Relaxed structures: HfTi3CN

One point defect at a time was put into HfTi3CN: C-on-N antisite; Ti vacancy (next to 1 C and 2 N); Hf vacancy. The perfect cell has 24 atoms. Its lattice was held, and the atoms relaxed.

A neutral C-on-N antisite in HfTi3CN (Amm2), 24-atom cell, relaxed in PBEsol (VASP):
{"group": "Imm2", "cell": {"a": 6.984, "b": 12.473, "c": 7.279}, "sites": [["C", "2b", 0, 0.5, 0.9901], ["C", "4d", 0, 0.1242, 0.5132], ["C", "4d", 0, 0.3739, 0.5128], ["Hf", "2a", 0, 0, 0.2935], ["Hf", "2b", 0, 0.5, 0.2943], ["Hf", "4d", 0, 0.2492, 0.2933], ["N", "2a", 0, 0, 0.9921], ["N", "4d", 0, 0.2489, 0.9919], ["Ti", "2a", 0, 0, 0.7056], ["Ti", "2b", 0, 0.5, 0.7026], ["Ti", "4d", 0, 0.2492, 0.7051], ["Ti", "8e", 0.1992, 0.1248, 0.9987], ["Ti", "8e", 0.1998, 0.3724, 0.9987]]}

A neutral Ti vacancy (next to 1 C and 2 N) in HfTi3CN (Amm2), 24-atom cell, relaxed in PBEsol (VASP):
23
Lattice="0 6.9841 0 0 0 -7.2788 -6.2364 -3.4921 3.6394" pbc="T T T"
Ti -0.017 3.496 -5.783
Hf -3.101 -0.006 -5.175
Ti -4.677 -2.129 -3.651
N -3.139 3.479 -3.684
N -0.064 3.543 -3.713
Ti -1.653 4.913 -3.662
C -4.677 -0.045 -3.557
Ti -4.677 2.072 -3.621
Ti -1.609 2.133 -3.644
C -1.533 0.04 -3.542
Ti -3.101 0.004 -2.143
Hf -6.2 -3.457 -1.479
Hf -3.154 3.527 -1.479
Hf -0.017 3.486 -1.536
N -3.054 0.051 -0.074
Ti -4.677 1.247 -0.06
Ti -1.465 1.421 -0.023
Ti -1.51 5.625 -0.004
C -4.677 3.449 0.125
C -1.585 3.532 0.097
Ti -6.202 3.463 1.494
Ti -3.153 3.463 1.494
N -6.216 3.479 3.595

A neutral Hf vacancy in HfTi3CN (Amm2), 24-atom cell, relaxed in PBEsol (VASP):
{"group": "Imm2", "cell": {"a": 6.984, "b": 12.473, "c": 7.279}, "sites": [["C", "4d", 0, 0.1277, 0.5196], ["C", "4d", 0, 0.3749, 0.5089], ["Hf", "2b", 0, 0.5, 0.2892], ["Hf", "4d", 0, 0.2486, 0.296], ["N", "2a", 0, 0, 0.9909], ["N", "2b", 0, 0.5, 0.984], ["N", "4d", 0, 0.2466, 0.9962], ["Ti", "2a", 0, 0, 0.6912], ["Ti", "2b", 0, 0.5, 0.7005], ["Ti", "4d", 0, 0.2545, 0.7077], ["Ti", "8e", 0.1983, 0.1209, 0.9999], ["Ti", "8e", 0.2, 0.3734, 0.9987]]}
